CsVMoO6 (Imma)

The starting structure is that of CsNbWO6 (Imma), with Nb replaced by V, and W replaced by Mo.

Method
VASP relaxed the atoms and the lattice in PBE+U, with PBE PAW potentials (O, V_pv, Mo_pv, Cs_sv), a 520 eV cutoff, Gaussian smearing of 0.05 eV, U = 3.25 eV on V d, U = 4.38 eV on Mo d and 4×4×4 k-points along the computed cell's own vectors. r2SCAN was run once at that geometry, with no U, from the same starting spins. The spins are collinear and spin–orbit coupling is left out, so no moment has an orbital part. An atom's moment is the part within a sphere round it, so the atoms' moments needn't add up to the cell's.

Computing times, on virtual CPUs of a shared Intel Xeon server
Method | k-points | Work | Runs | Total CPU time
PBE+U (VASP) | 4×4×4 | 1 cell of 18 atoms, relaxed | 3 | 56 min
r2SCAN (VASP) | 4×4×4 | 1 cell of 18 atoms, fixed geometry | 1 | 59 min
A total includes any relaxation, mostly from another method's geometry, and further runs for band edges, spin states, other properties or references, whose cells and meshes can differ.

A machine-learned potential finds that the relaxed structure, once disturbed, distorts and gains about 32 meV per atom or more. The PBE+U formation energy is against the pure elements, each relaxed by the same method but with no U on V or Mo. It includes the fitted corrections of Wang et al. (2021) that the Materials Project uses: −0.687 eV for each O, −1.700 eV for each V and −3.202 eV for each Mo. In a test on known compounds, such values lay typically 0.05 eV per atom from measured enthalpies, and over 0.18 in one case of ten. It doesn't show whether the crystal is stable against other compounds.

Results
Net spin moment of the 18-atom cell: PBE+U gives 0.00 μB, r2SCAN gives 0.00 μB
Formation energy: PBE+U gives −2.227 eV/atom
Volume: PBE+U gives 14.77 Å³ per atom

In PBE+U the state given has no atom with a moment of 0.1 μB or more, and a gap at the computed k-points. Its spins started with sizes of 3 μB on V and 1 μB on Mo. The crystal was first relaxed from a start with parallel spins, and one other pattern of signs was then tried at that geometry. That ended with much the same moments as the first. An order that wasn't tried may lie lower. The relaxation kept the symmetry of the atoms and their starting spins. Any distortions of under 0.02 Å were then averaged out.

Structure
The crystal is orthorhombic (Imma). Its 18-atom cell in POSCAR format:
CsVMoO6
1.0
-3.66 3.5552 5.1066
3.66 -3.5552 5.1066
3.66 3.5552 -5.1066
O V Mo Cs
12 2 2 2
Direct
0.5644 0.8144 0.75
0.196 0.446 0.75
0.5641 0.8075 0.1189
0.1886 0.4452 0.3811
0.1886 0.8075 0.7434
0.5641 0.4452 0.7566
0.4356 0.1856 0.25
0.804 0.554 0.25
0.4359 0.1925 0.8811
0.8114 0.5548 0.6189
0.8114 0.1925 0.2566
0.4359 0.5548 0.2434
0 0.5 0.5
0.5 0.5 0
0.5 0.5 0.5
0.5 0 0
0.1182 0.8682 0.25
0.8818 0.1318 0.75

Spin moments in μB, in the same order of atoms:
PBE+U: 0.00 0.00 0.00 0.00 0.00 0.00 0.00 0.00 0.00 0.00 0.00 0.00 0.00 0.00 0.00 0.00 0.00 0.00
r2SCAN: 0.00 0.00 0.00 0.00 0.00 0.00 0.00 0.00 0.00 0.00 0.00 0.00 0.00 0.00 0.00 0.00 0.00 0.00